Relaxed structures: IrPtSi2

Films of IrPtSi2 with (010) faces were cut to different thicknesses. Each has the bulk's composition, and bare surfaces. Indices refer to the conventional cell of the ordered crystal (P21/m). The in-plane lattice was held at the bulk's, and all atoms relaxed.

IrPtSi2 (P21/m), relaxed in PBEsol (VASP):
{"group": "P2_1/m", "cell": {"a": 5.42, "b": 3.55, "c": 6.034, "beta": 90.6}, "sites": [["Ir", "2e", 0, 0.25, 0.8006], ["Pt", "2e", 0.4998, 0.25, 0.7005], ["Si", "2e", 0.1671, 0.25, 0.4219], ["Si", "2e", 0.3076, 0.75, 0.9174]]}

The (010) surface of IrPtSi2 (P21/m), 3.6 Å film, relaxed in PBEsol (VASP):
8
Lattice="6.0344 0.0023 0 -0.0581 5.42 0 0 0 14.7753" pbc="T T F"
Si -0.012 1.319 6.174
Si 2.971 4.101 6.175
Ir 1.508 0.001 7.379
Ir 4.526 0.002 7.396
Pt 1.479 2.711 7.403
Pt 4.497 2.712 7.372
Si 3.005 1.321 8.6
Si 5.988 4.103 8.601

The (010) surface of IrPtSi2 (P21/m), 5.3 Å film, relaxed in PBEsol (VASP):
12
Lattice="6.0344 0.0023 0 -0.0581 5.42 0 0 0 16.5505" pbc="T T F"
Si 5.63 1.68 6.564
Pt 1.744 2.662 6.625
Si 3.326 4.504 6.596
Ir 1.177 5.37 6.573
Ir 4.78 0.019 8.275
Si 2.469 0.974 8.275
Pt 4.276 2.727 8.275
Si 0.506 3.854 8.275
Pt 1.744 2.662 9.926
Si 5.63 1.68 9.987
Si 3.326 4.504 9.954
Ir 1.177 5.37 9.977

The (010) surface of IrPtSi2 (P21/m), 7.1 Å film, relaxed in PBEsol (VASP):
16
Lattice="6.0344 0.0023 0 -0.0581 5.42 0 0 0 18.3258" pbc="T T F"
Si 5.658 1.591 6.491
Si 3.309 4.427 6.552
Ir 1.166 5.268 6.632
Pt 1.732 2.576 6.698
Pt 4.263 2.681 8.119
Ir 4.739 5.389 8.172
Si 2.503 0.896 8.281
Si 0.495 3.768 8.349
Si 5.481 1.655 9.977
Si 3.474 4.526 10.045
Ir 1.237 0.034 10.154
Pt 1.714 2.742 10.207
Pt 4.244 2.847 11.628
Ir 4.81 0.154 11.694
Si 2.667 0.996 11.774
Si 0.318 3.831 11.835
